Relaxed structures: Ge5Si3

In Ge5Si3, every Ge atom was replaced by C, Sn or Pb. Each began in the structure of Ge5Si3, and the atoms and the lattice relaxed within its symmetry.

Ge5Si3 (Amm2), relaxed in LDA (CP2K):
{"group": "Amm2", "cell": {"a": 3.897, "b": 7.788, "c": 11.013}, "sites": [["Ge", "2a", 0, 0, 0.4977], ["Ge", "2b", 0.5, 0, 0.1224], ["Ge", "2b", 0.5, 0, 0.6251], ["Ge", "4e", 0.5, 0.25, 0.2525], ["Si", "2a", 0, 0, 0.9976], ["Si", "4d", 0, 0.2475, 0.8761]]}

C5Si3 (Amm2), unstable to distortion according to a learned potential, relaxed in r2SCAN (our DFT code):
{"group": "Amm2", "cell": {"a": 2.968, "b": 6.021, "c": 8.789}, "sites": [["C", "2a", 0, 0, 0.5143], ["C", "2b", 0.5, 0, 0.1429], ["C", "2b", 0.5, 0, 0.6188], ["C", "4e", 0.5, 0.2386, 0.236], ["Si", "2a", 0, 0, 0.0251], ["Si", "4d", 0, 0.2324, 0.3634]]}

C5Si3 (Amm2), unstable to distortion according to a learned potential, relaxed in PBEsol (our DFT code):
{"group": "Amm2", "cell": {"a": 2.949, "b": 5.852, "c": 8.889}, "sites": [["C", "2a", 0, 0, 0.5191], ["C", "2b", 0.5, 0, 0.1435], ["C", "2b", 0.5, 0, 0.6217], ["C", "4e", 0.5, 0.2427, 0.2332], ["Si", "2a", 0, 0, 0.026], ["Si", "4d", 0, 0.232, 0.3617]]}

C5Si3 (Amm2), unstable to distortion according to a learned potential, relaxed in HSE06 (our DFT code):
{"group": "Amm2", "cell": {"a": 2.955, "b": 5.956, "c": 8.769}, "sites": [["C", "2a", 0, 0, 0.5154], ["C", "2b", 0.5, 0, 0.1438], ["C", "2b", 0.5, 0, 0.6201], ["C", "4e", 0.5, 0.2422, 0.2343], ["Si", "2a", 0, 0, 0.026], ["Si", "4d", 0, 0.2329, 0.3631]]}

C5Si3 (Amm2), unstable to distortion according to a learned potential, relaxed in LDA (CP2K):
{"group": "Amm2", "cell": {"a": 2.926, "b": 5.86, "c": 8.747}, "sites": [["C", "2a", 0, 0, 0.5173], ["C", "2b", 0.5, 0, 0.1434], ["C", "2b", 0.5, 0, 0.6211], ["C", "4e", 0.5, 0.2427, 0.2337], ["Si", "2a", 0, 0, 0.0254], ["Si", "4d", 0, 0.2326, 0.3628]]}

Sn5Si3 (Amm2), relaxed in r2SCAN (our DFT code):
{"group": "Amm2", "cell": {"a": 4.348, "b": 8.632, "c": 12.374}, "sites": [["Si", "2a", 0, 0, 0.9896], ["Si", "4d", 0, 0.2359, 0.8805], ["Sn", "2a", 0, 0, 0.4885], ["Sn", "2b", 0.5, 0, 0.114], ["Sn", "2b", 0.5, 0, 0.6241], ["Sn", "4e", 0.5, 0.2494, 0.7614]]}

Sn5Si3 (Amm2), relaxed in PBEsol (our DFT code):
{"group": "Amm2", "cell": {"a": 4.335, "b": 8.591, "c": 12.332}, "sites": [["Si", "2a", 0, 0, 0.9899], ["Si", "4d", 0, 0.2354, 0.8805], ["Sn", "2a", 0, 0, 0.4879], ["Sn", "2b", 0.5, 0, 0.1139], ["Sn", "2b", 0.5, 0, 0.6238], ["Sn", "4e", 0.5, 0.2496, 0.7618]]}

Sn5Si3 (Amm2), relaxed in HSE06 (our DFT code):
{"group": "Amm2", "cell": {"a": 4.341, "b": 8.617, "c": 12.35}, "sites": [["Si", "2a", 0, 0, 0.9898], ["Si", "4d", 0, 0.2361, 0.8804], ["Sn", "2a", 0, 0, 0.4886], ["Sn", "2b", 0.5, 0, 0.1142], ["Sn", "2b", 0.5, 0, 0.6241], ["Sn", "4e", 0.5, 0.2494, 0.7613]]}

Sn5Si3 (Amm2), relaxed in LDA (CP2K):
{"group": "Amm2", "cell": {"a": 4.271, "b": 8.484, "c": 12.114}, "sites": [["Si", "2a", 0, 0, 0.9902], ["Si", "4d", 0, 0.237, 0.8801], ["Sn", "2a", 0, 0, 0.4897], ["Sn", "2b", 0.5, 0, 0.1148], ["Sn", "2b", 0.5, 0, 0.6243], ["Sn", "4e", 0.5, 0.2493, 0.7604]]}

Pb5Si3 (Amm2), unstable to distortion according to a learned potential, relaxed in r2SCAN+SOC (our DFT code):
{"group": "Amm2", "cell": {"a": 4.508, "b": 8.063, "c": 14.19}, "sites": [["Pb", "2a", 0, 0, 0.5022], ["Pb", "2b", 0.5, 0, 0.078], ["Pb", "2b", 0.5, 0, 0.6402], ["Pb", "4e", 0.5, 0.2019, 0.2758], ["Si", "2a", 0, 0, 0.9655], ["Si", "4d", 0, 0.2458, 0.8813]]}

Pb5Si3 (Amm2), unstable to distortion according to a learned potential, relaxed in HSE06 (our DFT code):
{"group": "Amm2", "cell": {"a": 4.524, "b": 8.023, "c": 14.181}, "sites": [["Pb", "2a", 0, 0, 0.5009], ["Pb", "2b", 0.5, 0, 0.0788], ["Pb", "2b", 0.5, 0, 0.6386], ["Pb", "4e", 0.5, 0.2017, 0.2766], ["Si", "2a", 0, 0, 0.9668], ["Si", "4d", 0, 0.2454, 0.8809]]}

Pb5Si3 (Amm2), unstable to distortion according to a learned potential, relaxed in LDA (CP2K):
{"group": "Amm2", "cell": {"a": 4.461, "b": 7.888, "c": 13.467}, "sites": [["Pb", "2a", 0, 0, 0.506], ["Pb", "2b", 0.5, 0, 0.0803], ["Pb", "2b", 0.5, 0, 0.6372], ["Pb", "4e", 0.5, 0.2067, 0.2739], ["Si", "2a", 0, 0, 0.9686], ["Si", "4d", 0, 0.2497, 0.8801]]}
